Relaxed structures: Mg4ZnSe5

Hydrostatic pressure was applied to Mg4ZnSe5. The atoms and the lattice relaxed at each pressure.

Mg4ZnSe5 (R3m), relaxed in BLYP (VASP):
{"group": "R3m", "cell": {"a": 4.253, "c": 52.102}, "sites": [["Mg", "3a", 0, 0, 0.4007], ["Mg", "3a", 0, 0, 0.5992], ["Mg", "3a", 0, 0, 0.8013], ["Mg", "3a", 0, 0, 0], ["Se", "3a", 0, 0, 0.0503], ["Se", "3a", 0, 0, 0.2493], ["Se", "3a", 0, 0, 0.451], ["Se", "3a", 0, 0, 0.6496], ["Se", "3a", 0, 0, 0.8517], ["Zn", "3a", 0, 0, 0.2007]]}

Mg4ZnSe5 (R3m), relaxed in mBEEF (VASP):
{"group": "R3m", "cell": {"a": 4.167, "c": 51.047}, "sites": [["Mg", "3a", 0, 0, 0.4008], ["Mg", "3a", 0, 0, 0.5991], ["Mg", "3a", 0, 0, 0.8015], ["Mg", "3a", 0, 0, 0], ["Se", "3a", 0, 0, 0.0503], ["Se", "3a", 0, 0, 0.249], ["Se", "3a", 0, 0, 0.4511], ["Se", "3a", 0, 0, 0.6495], ["Se", "3a", 0, 0, 0.8519], ["Zn", "3a", 0, 0, 0.2005]]}

Mg4ZnSe5 (R3m), relaxed in HISS (our DFT code):
{"group": "R3m", "cell": {"a": 4.155, "c": 51.057}, "sites": [["Mg", "3a", 0, 0, 0.4009], ["Mg", "3a", 0, 0, 0.5989], ["Mg", "3a", 0, 0, 0.8019], ["Mg", "3a", 0, 0, 0.9999], ["Se", "3a", 0, 0, 0.0502], ["Se", "3a", 0, 0, 0.2486], ["Se", "3a", 0, 0, 0.4512], ["Se", "3a", 0, 0, 0.6492], ["Se", "3a", 0, 0, 0.8523], ["Zn", "3a", 0, 0, 0.2005]]}

Mg4ZnSe5 (R3m), at 1.5 GPa, relaxed in r2SCAN (our DFT code):
{"group": "R3m", "cell": {"a": 4.123, "c": 50.667}, "sites": [["Mg", "3a", 0, 0, 0.401], ["Mg", "3a", 0, 0, 0.5989], ["Mg", "3a", 0, 0, 0.8019], ["Mg", "3a", 0, 0, 0.9999], ["Se", "3a", 0, 0, 0.0502], ["Se", "3a", 0, 0, 0.2485], ["Se", "3a", 0, 0, 0.4513], ["Se", "3a", 0, 0, 0.6492], ["Se", "3a", 0, 0, 0.8524], ["Zn", "3a", 0, 0, 0.2004]]}

Mg4ZnSe5 (R3m), at 1.5 GPa, relaxed in PBEsol (our DFT code):
{"group": "R3m", "cell": {"a": 4.109, "c": 50.589}, "sites": [["Mg", "3a", 0, 0, 0.4011], ["Mg", "3a", 0, 0, 0.5988], ["Mg", "3a", 0, 0, 0.8022], ["Mg", "3a", 0, 0, 0.9999], ["Se", "3a", 0, 0, 0.0502], ["Se", "3a", 0, 0, 0.2482], ["Se", "3a", 0, 0, 0.4513], ["Se", "3a", 0, 0, 0.649], ["Se", "3a", 0, 0, 0.8526], ["Zn", "3a", 0, 0, 0.2003]]}

Mg4ZnSe5 (R3m), at 1.5 GPa, relaxed in BLYP (VASP):
{"group": "R3m", "cell": {"a": 4.207, "c": 51.557}, "sites": [["Mg", "3a", 0, 0, 0.4007], ["Mg", "3a", 0, 0, 0.5992], ["Mg", "3a", 0, 0, 0.8013], ["Mg", "3a", 0, 0, 0], ["Se", "3a", 0, 0, 0.0503], ["Se", "3a", 0, 0, 0.2493], ["Se", "3a", 0, 0, 0.451], ["Se", "3a", 0, 0, 0.6496], ["Se", "3a", 0, 0, 0.8517], ["Zn", "3a", 0, 0, 0.2006]]}

Mg4ZnSe5 (R3m), at 1.5 GPa, relaxed in mBEEF (VASP):
{"group": "R3m", "cell": {"a": 4.124, "c": 50.656}, "sites": [["Mg", "3a", 0, 0, 0.0001], ["Mg", "3a", 0, 0, 0.1985], ["Mg", "3a", 0, 0, 0.4008], ["Mg", "3a", 0, 0, 0.5993], ["Se", "3a", 0, 0, 0.148], ["Se", "3a", 0, 0, 0.3506], ["Se", "3a", 0, 0, 0.5491], ["Se", "3a", 0, 0, 0.7508], ["Se", "3a", 0, 0, 0.9499], ["Zn", "3a", 0, 0, 0.7991]]}

Mg4ZnSe5 (R3m), at 1.5 GPa, relaxed in HISS (our DFT code):
{"group": "R3m", "cell": {"a": 4.118, "c": 50.623}, "sites": [["Mg", "3a", 0, 0, 0.0001], ["Mg", "3a", 0, 0, 0.1981], ["Mg", "3a", 0, 0, 0.4011], ["Mg", "3a", 0, 0, 0.599], ["Se", "3a", 0, 0, 0.1477], ["Se", "3a", 0, 0, 0.3508], ["Se", "3a", 0, 0, 0.5488], ["Se", "3a", 0, 0, 0.7514], ["Se", "3a", 0, 0, 0.9498], ["Zn", "3a", 0, 0, 0.7996]]}

Mg4ZnSe5 (R3m), at 1.5 GPa, relaxed in HSE06 (our DFT code):
{"group": "R3m", "cell": {"a": 4.132, "c": 50.749}, "sites": [["Mg", "3a", 0, 0, 0.4009], ["Mg", "3a", 0, 0, 0.599], ["Mg", "3a", 0, 0, 0.8018], ["Mg", "3a", 0, 0, 0], ["Se", "3a", 0, 0, 0.0502], ["Se", "3a", 0, 0, 0.2487], ["Se", "3a", 0, 0, 0.4512], ["Se", "3a", 0, 0, 0.6493], ["Se", "3a", 0, 0, 0.8522], ["Zn", "3a", 0, 0, 0.2004]]}

Mg4ZnSe5 (R3m), at 3 GPa, relaxed in r2SCAN (our DFT code):
{"group": "R3m", "cell": {"a": 4.089, "c": 50.269}, "sites": [["Mg", "3a", 0, 0, 0], ["Mg", "3a", 0, 0, 0.1981], ["Mg", "3a", 0, 0, 0.4011], ["Mg", "3a", 0, 0, 0.599], ["Se", "3a", 0, 0, 0.1477], ["Se", "3a", 0, 0, 0.3508], ["Se", "3a", 0, 0, 0.5487], ["Se", "3a", 0, 0, 0.7515], ["Se", "3a", 0, 0, 0.9498], ["Zn", "3a", 0, 0, 0.7996]]}

Mg4ZnSe5 (R3m), at 3 GPa, relaxed in PBEsol (our DFT code):
{"group": "R3m", "cell": {"a": 4.073, "c": 50.187}, "sites": [["Mg", "3a", 0, 0, 0.4011], ["Mg", "3a", 0, 0, 0.5988], ["Mg", "3a", 0, 0, 0.8022], ["Mg", "3a", 0, 0, 0], ["Se", "3a", 0, 0, 0.0502], ["Se", "3a", 0, 0, 0.2482], ["Se", "3a", 0, 0, 0.4513], ["Se", "3a", 0, 0, 0.649], ["Se", "3a", 0, 0, 0.8526], ["Zn", "3a", 0, 0, 0.2003]]}

Mg4ZnSe5 (R3m), at 3 GPa, relaxed in BLYP (VASP):
{"group": "R3m", "cell": {"a": 4.167, "c": 51.064}, "sites": [["Mg", "3a", 0, 0, 0.1986], ["Mg", "3a", 0, 0, 0.4008], ["Mg", "3a", 0, 0, 0.5993], ["Mg", "3a", 0, 0, 0], ["Se", "3a", 0, 0, 0.1483], ["Se", "3a", 0, 0, 0.3504], ["Se", "3a", 0, 0, 0.549], ["Se", "3a", 0, 0, 0.7508], ["Se", "3a", 0, 0, 0.9497], ["Zn", "3a", 0, 0, 0.7995]]}

Mg4ZnSe5 (R3m), at 3 GPa, relaxed in HISS (our DFT code):
{"group": "R3m", "cell": {"a": 4.084, "c": 50.234}, "sites": [["Mg", "3a", 0, 0, 0], ["Mg", "3a", 0, 0, 0.1981], ["Mg", "3a", 0, 0, 0.4011], ["Mg", "3a", 0, 0, 0.599], ["Se", "3a", 0, 0, 0.1477], ["Se", "3a", 0, 0, 0.3508], ["Se", "3a", 0, 0, 0.5488], ["Se", "3a", 0, 0, 0.7514], ["Se", "3a", 0, 0, 0.9498], ["Zn", "3a", 0, 0, 0.7996]]}

Mg4ZnSe5 (R3m), at 3 GPa, relaxed in HSE06 (our DFT code):
{"group": "R3m", "cell": {"a": 4.097, "c": 50.341}, "sites": [["Mg", "3a", 0, 0, 0], ["Mg", "3a", 0, 0, 0.1982], ["Mg", "3a", 0, 0, 0.401], ["Mg", "3a", 0, 0, 0.5991], ["Se", "3a", 0, 0, 0.1478], ["Se", "3a", 0, 0, 0.3507], ["Se", "3a", 0, 0, 0.5488], ["Se", "3a", 0, 0, 0.7513], ["Se", "3a", 0, 0, 0.9498], ["Zn", "3a", 0, 0, 0.7996]]}

Mg4ZnSe5 (R3m), at 6 GPa, relaxed in r2SCAN (our DFT code):
{"group": "R3m", "cell": {"a": 4.03, "c": 49.584}, "sites": [["Mg", "3a", 0, 0, 0], ["Mg", "3a", 0, 0, 0.401], ["Mg", "3a", 0, 0, 0.599], ["Mg", "3a", 0, 0, 0.802], ["Se", "3a", 0, 0, 0.0502], ["Se", "3a", 0, 0, 0.2485], ["Se", "3a", 0, 0, 0.4512], ["Se", "3a", 0, 0, 0.6492], ["Se", "3a", 0, 0, 0.8523], ["Zn", "3a", 0, 0, 0.2003]]}

Mg4ZnSe5 (R3m), at 6 GPa, relaxed in PBEsol (our DFT code):
{"group": "R3m", "cell": {"a": 4.012, "c": 49.504}, "sites": [["Mg", "3a", 0, 0, 0.1978], ["Mg", "3a", 0, 0, 0.4011], ["Mg", "3a", 0, 0, 0.5988], ["Mg", "3a", 0, 0, 0], ["Se", "3a", 0, 0, 0.1475], ["Se", "3a", 0, 0, 0.351], ["Se", "3a", 0, 0, 0.5487], ["Se", "3a", 0, 0, 0.7518], ["Se", "3a", 0, 0, 0.9498], ["Zn", "3a", 0, 0, 0.7999]]}

Mg4ZnSe5 (R3m), at 6 GPa, relaxed in BLYP (VASP):
{"group": "R3m", "cell": {"a": 4.099, "c": 50.243}, "sites": [["Mg", "3a", 0, 0, 0.1986], ["Mg", "3a", 0, 0, 0.4007], ["Mg", "3a", 0, 0, 0.5992], ["Mg", "3a", 0, 0, 0.9999], ["Se", "3a", 0, 0, 0.1483], ["Se", "3a", 0, 0, 0.3504], ["Se", "3a", 0, 0, 0.549], ["Se", "3a", 0, 0, 0.7508], ["Se", "3a", 0, 0, 0.9497], ["Zn", "3a", 0, 0, 0.7996]]}

Mg4ZnSe5 (R3m), at 6 GPa, relaxed in mBEEF (VASP):
{"group": "R3m", "cell": {"a": 4.037, "c": 49.514}, "sites": [["Mg", "3a", 0, 0, 0.4008], ["Mg", "3a", 0, 0, 0.5992], ["Mg", "3a", 0, 0, 0.8016], ["Mg", "3a", 0, 0, 0], ["Se", "3a", 0, 0, 0.0502], ["Se", "3a", 0, 0, 0.249], ["Se", "3a", 0, 0, 0.4511], ["Se", "3a", 0, 0, 0.6494], ["Se", "3a", 0, 0, 0.852], ["Zn", "3a", 0, 0, 0.2004]]}

Mg4ZnSe5 (R3m), at 6 GPa, relaxed in HISS (our DFT code):
{"group": "R3m", "cell": {"a": 4.026, "c": 49.56}, "sites": [["Mg", "3a", 0, 0, 0], ["Mg", "3a", 0, 0, 0.401], ["Mg", "3a", 0, 0, 0.599], ["Mg", "3a", 0, 0, 0.8019], ["Se", "3a", 0, 0, 0.0502], ["Se", "3a", 0, 0, 0.2486], ["Se", "3a", 0, 0, 0.4512], ["Se", "3a", 0, 0, 0.6492], ["Se", "3a", 0, 0, 0.8522], ["Zn", "3a", 0, 0, 0.2003]]}

Mg4ZnSe5 (R3m), at 6 GPa, relaxed in HSE06 (our DFT code):
{"group": "R3m", "cell": {"a": 4.037, "c": 49.638}, "sites": [["Mg", "3a", 0, 0, 0], ["Mg", "3a", 0, 0, 0.401], ["Mg", "3a", 0, 0, 0.5991], ["Mg", "3a", 0, 0, 0.8018], ["Se", "3a", 0, 0, 0.0502], ["Se", "3a", 0, 0, 0.2487], ["Se", "3a", 0, 0, 0.4512], ["Se", "3a", 0, 0, 0.6493], ["Se", "3a", 0, 0, 0.8521], ["Zn", "3a", 0, 0, 0.2003]]}
